Orthorhombic SrCaSeS3 from first principles

This crystal was modelled from SrCaTe4 (P4/nbm) by replacing Te by Se, then replacing 75% of the Se by S in an ordered pattern.

The geometry is from r2SCAN (VASP, 450 eV cutoff) under symmetry constraints. Values from the hybrid HSE06 (VASP) and PBEsol (VASP) follow a separate relaxation.

Computing times, on virtual CPUs of a shared Intel Xeon server
Method | k-points | One run
r2SCAN (VASP) | 5×5×4 | not given
PBEsol (VASP) | 5×5×4 | not given
GLLB-SC (GPAW) | 5×5×4 | 4.6 min on 2 CPUs
mBEEF (VASP) | 5×5×4 | not given
HSE06 (VASP) | 3×3×2 | not given
One run is the wall time to compute the 12-atom cell from scratch, at fixed geometry with those k-points, plus any analysis of its bands, orbitals and charges, which differs between methods. Semilocal runs correct the energies, forces and stresses of HSE06 (VASP) for a coarse k-mesh, and a single run's time leaves them out.

The formation energy's elemental references include the S8 molecule. The HSE06 k-mesh is coarse, which can put its gap about 0.05 eV off.

The crystal is orthorhombic (Aem2). Its primitive cell in extended XYZ format, in Å:
12
Lattice="4.318 0 4.3179 4.318 0 -4.3179 0 7.5443 0" pbc="T T T"
Ca 4.318 3.772 -4.279
Ca 4.318 3.772 0.039
Sr 4.318 0 -4.277
Sr 4.318 0 0.041
S 6.477 1.987 0.995
S 5.421 1.976 -2.156
S 3.215 5.569 -2.156
S 2.159 5.557 0.995
S 3.215 1.976 2.162
S 5.421 5.569 2.162
Se 6.477 5.566 -1.081
Se 2.159 1.979 -1.081

At 0 K, PBEsol finds no imaginary vibration at the zone centre. Its r2SCAN energy of mixing from SrCaSe4 and SrCaS4 in the P4/nbm structure is +14 meV/atom.

Property | r2SCAN | HSE06 | PBEsol
Band gap (eV) | 1.27 | 1.92 | 0.75
Formation energy (eV/atom) | −1.572 | −1.461 | −1.406
Volume per atom (Å³) | 23.44 | 23.38 | 22.52
Bulk modulus (GPa) | 54 | n/a | 55
Harmonic-mean electron mass (m_e) | 0.480 | n/a | 0.436
Harmonic-mean hole mass (m_e) | 0.49 | n/a | 0.45

In r2SCAN the gap is indirect; the valence edge is mainly S p and Se p; the conduction edge is mainly Se p and S p.